Crystal record: V2Te3 (R-3)

The starting structure is that of Ti2Te3 (R-3), with Ti replaced by V.

Method
Quantum ESPRESSO relaxed the cell in PBE, with GBRV 1.5 ultrasoft PBE pseudopotentials, cutoffs of 40 Ry for the orbitals and 320 Ry for the density, and Gaussian smearing of 0.1 eV. That geometry also served for r2SCAN (VASP). A copy was also relaxed with the machine-learned potential PET-OMat-S.

Computing times, on virtual CPUs of a shared server
Method | k-points | One run
PBE (Quantum ESPRESSO) | 5×5×5 | 3.4 min on 8 CPUs
r2SCAN (VASP) | 5×5×5 | not given
HSE06 (VASP) | 3×3×3 | not given
PET-OMat-S | n/a | under 1 s on 1 CPU
One run is the wall time to compute the 10-atom cell from scratch, at fixed geometry with those k-points, plus any analysis of its bands, orbitals and charges, which differs between methods.

A machine-learned potential finds that this structure, once disturbed, distorts and gains at least 13 meV per atom. The density of states is a broadened average over interpolated bands, and can be 20% or more from the value at the Fermi level itself. Bulk V2Te3 was computed with parallel spins. At its relaxed geometry under PBE, the lower of two antiparallel starts ends within 15 meV per magnetic atom, so the true order is left open. The k-mesh alone can make changes of about 3% in the density of states, so its trend here is hardly resolved.

Structure
The crystal is trigonal (R-3). Its primitive cell in extended XYZ format, in Å:
10
Lattice="3.4272 -1.9787 -6.1609 -3.4272 -1.9787 -6.1609 0 3.9574 -6.1609" pbc="T T T"
V 0 0 -9.241
V 0 0 -15.401
V 0 0 -3.082
V 0 0 0
Te -1.156 1.959 -7.682
Te 2.275 0.022 -7.682
Te -1.119 -1.981 -7.682
Te 1.119 1.981 -10.801
Te -2.275 -0.022 -10.801
Te 1.156 -1.959 -10.801

Stability
At 0 K, PET-OMat-S finds it unstable, with imaginary vibration at the zone centre (down to 37i cm⁻¹).

Properties
Property | Method and value
Formation energy (eV/atom) | PBE gives −0.297, PET-OMat-S gives −0.310
Spin moment per atom (μB) | PBE gives 0.81, r2SCAN gives 0.82
Volume per atom (Å³) | PBE gives 25.07, PET-OMat-S gives 25.05
Density of states at E_F (states/eV per atom) | PBE gives 1.01, r2SCAN gives 0.81

It has no band gap in PBE, and the states at the Fermi level are mainly V d.